Ce2Co2AlAs (P4mm)

This crystal was built from La2Co2AlAs (P4mm; itself made from NdCoSi by substitution) by replacing La by Ce.

Method
VASP relaxed the cell in PBE, with PBE PAW potentials (Al, Co, As, Ce), a 500 eV cutoff, Gaussian smearing of 0.1 eV. That geometry also served for r2SCAN (GPAW) and RPBE (GPAW). A copy was also relaxed with the machine-learned potential PET-OMat-S.

Computing times, on virtual CPUs of a shared server
Method | k-points | One run
PBE (VASP) | 9×9×5 | not given
RPBE (GPAW) | 9×9×5 | 5.4 min on 4 CPUs
r2SCAN (GPAW) | 9×9×5 | 8 min on 8 CPUs
PET-OMat-S | n/a | under 1 s on 1 CPU
One run is the wall time to compute the 6-atom cell from scratch, at fixed geometry with those k-points, plus any analysis of its bands, orbitals and charges, which differs between methods.

The density of states is a broadened average over interpolated bands, and can be 20% or more from the value at the Fermi level itself. PBE: Without U the 4f levels lie too near the Fermi level. The spins were started parallel, and another order may lie lower.

Properties
Property | Method and value
Formation energy (eV/atom) | PBE gives −0.562, PET-OMat-S gives −0.562
Spin moment per atom (μB) | PBE gives 0.42, r2SCAN gives 0.41, RPBE gives 0.41
Volume per atom (Å³) | PBE gives 19.43, PET-OMat-S gives 19.66
Bulk modulus (GPa) | PET-OMat-S gives 58
Density of states at E_F (states/eV per atom) | PBE gives 1.58, r2SCAN gives 1.22, RPBE gives 1.77

It has no band gap in PBE, and the states at the Fermi level are mainly Ce f.

Stability
At 0 K, PET-OMat-S finds no imaginary vibration in a supercell of 48 atoms.

Structure
The crystal is tetragonal (P4mm). Its primitive cell in fractional coordinates:
a, b, c = 4.159, 4.159, 6.74 Å; α, β, γ = 90°, 90°, 90°
Al 0 0 0.1887
Co 0 0.5 0.9984
Co 0.5 0 0.9984
As 0.5 0.5 0.8075
Ce 0.5 0.5 0.3118
Ce 0 0 0.6951